Relaxed structures: Li2NiCo3O8

Hydrostatic pressure was applied to Li2NiCo3O8. The atoms and the lattice relaxed at each pressure.

Li2NiCo3O8 (R3m), at 1.5 GPa, spin-polarized, relaxed in PBE (VASP):
{"group": "R3m", "cell": {"a": 5.654, "c": 14.03}, "sites": [["Co", "9b", 0.006, 0.503, 0.0015], ["Li", "3a", 0, 0, 0.1224], ["Li", "3a", 0, 0, 0.4979], ["Ni", "3a", 0, 0, 0.8807], ["O", "3a", 0, 0, 0.2629], ["O", "3a", 0, 0, 0.7406], ["O", "9b", 0.0243, 0.5121, 0.2602], ["O", "9b", 0.1794, 0.3588, 0.0702]]}

Li2NiCo3O8 (R3m), at 3 GPa, spin-polarized, relaxed in PBE (VASP):
{"group": "R3m", "cell": {"a": 5.64, "c": 13.957}, "sites": [["Co", "9b", 0.006, 0.503, 0.0015], ["Li", "3a", 0, 0, 0.1225], ["Li", "3a", 0, 0, 0.4978], ["Ni", "3a", 0, 0, 0.8806], ["O", "3a", 0, 0, 0.2626], ["O", "3a", 0, 0, 0.7407], ["O", "9b", 0.0244, 0.5122, 0.2599], ["O", "9b", 0.1792, 0.3583, 0.0706]]}

Li2NiCo3O8 (R3m), at 4.5 GPa, spin-polarized, relaxed in PBE (VASP):
{"group": "R3m", "cell": {"a": 5.626, "c": 13.89}, "sites": [["Co", "9b", 0.0059, 0.5029, 0.0015], ["Li", "3a", 0, 0, 0.1226], ["Li", "3a", 0, 0, 0.4977], ["Ni", "3a", 0, 0, 0.8804], ["O", "3a", 0, 0, 0.2623], ["O", "3a", 0, 0, 0.7408], ["O", "9b", 0.0245, 0.5123, 0.2596], ["O", "9b", 0.1789, 0.3578, 0.0709]]}

Li2NiCo3O8 (R3m), at 6 GPa, spin-polarized, relaxed in PBE (VASP):
{"group": "R3m", "cell": {"a": 5.613, "c": 13.827}, "sites": [["Co", "9b", 0.1696, 0.3391, 0.3318], ["Li", "3a", 0, 0, 0.5024], ["Li", "3a", 0, 0, 0.8773], ["Ni", "3a", 0, 0, 0.1196], ["O", "3a", 0, 0, 0.2591], ["O", "3a", 0, 0, 0.7379], ["O", "9b", 0.024, 0.512, 0.2621], ["O", "9b", 0.179, 0.358, 0.074]]}
